Tetragonal YScCdAg from first principles

This crystal was modelled from YScAuAg (P4mm) by replacing Au by Cd.

How was it computed?
The geometry is from r2SCAN (our DFT code, 500 eV cutoff) under symmetry constraints. Values from PBEsol (our DFT code) follow a separate relaxation.

Computing times, on virtual CPUs of a shared Intel Xeon server
Method | k-points | One run
r2SCAN (our DFT code) | 12×12×6 | 2 min on 1 CPU
PBEsol (our DFT code) | 12×12×6 | 75 s on 1 CPU
SCAN+rVV10 (VASP) | 12×12×6 | not given
TPSS (VASP) | 12×12×6 | not given
HSE06 (our DFT code) | 10×10×5 | 2.3 min on 4 CPUs
HISS+SOC (our DFT code) | 10×10×5 | 3.9 min on 16 CPUs
One run is the wall time to compute the 4-atom cell from scratch, at fixed geometry with those k-points, plus any analysis of its bands, orbitals and charges, which differs between methods.

The plasma energy is the unscreened one, from the bands' slopes on the Fermi surface, which was sampled on a fine grid of its own, and not on the k-mesh. It is not the plasmon's energy, which is shifted by transitions between bands. Among metals that have been measured, Drude fits to optical data mostly come within 10% of such values for simple and noble metals. They are up to about 40% lower for transition metals and their compounds, and lower still for strongly correlated ones. The mean over directions is a root mean square, and can be far from the value in any one direction: here the values in the basal plane and along c differ by a factor of up to 1.8. The resistivity is only the part that phonons cause in a perfect, ordered crystal, by the Boltzmann equation with harmonic phonons and no thermal expansion. In tests, half of 74 compounds measured 1.1 to 2 times r2SCAN's value, or 1.2 to 2.1 times PBEsol's, in part from their defects. A quarter measured more, carbides often several times as much, and a few about a third less than was computed. The mean over directions is the inverse of the mean conductivity, and is near a polycrystal's value.

Where are the atoms?
Tetragonal, P4mm (No. 99), with a = 3.559 Å, c = 7.215 Å
Sc 1a (0, 0, 0.507)
Y 1a (0, 0, 0.986)
Ag 1b (1/2, 1/2, 0.718)
Cd 1b (1/2, 1/2, 0.270)

What does the calculation predict?
Formation energy (eV/atom): r2SCAN gives −0.337, PBEsol gives −0.330
Volume per atom (Å³): r2SCAN gives 22.85, PBEsol gives 22.10
Resistivity from phonons at 300 K (mean over directions), in μΩ cm: r2SCAN gives 37.9, PBEsol gives 44.9
Drude plasma energy (mean over directions), in eV: r2SCAN gives 3.97, PBEsol gives 3.73

It has no band gap in r2SCAN, and the states at the Fermi level are mainly Y d and Sc d. It has none in HSE06 or HISS+SOC either.

What is known of its stability?
At 0 K, r2SCAN finds no imaginary vibration in a supercell of 128 atoms.